Relaxed structures: InAlN2

In InAlN2, every Al atom was replaced by B, Ga or Au. Each began in the structure of InAlN2, and the atoms and the lattice relaxed within its symmetry.

InGaN2 (R-3m), held on the lattice of InAlN2, relaxed in PBEsol:
{"group": "R-3m", "cell": {"a": 3.075, "c": 15.266}, "sites": [["Ga", "3b", 0, 0, 0.5], ["In", "3a", 0, 0, 0], ["N", "6c", 0, 0, 0.2419]]}
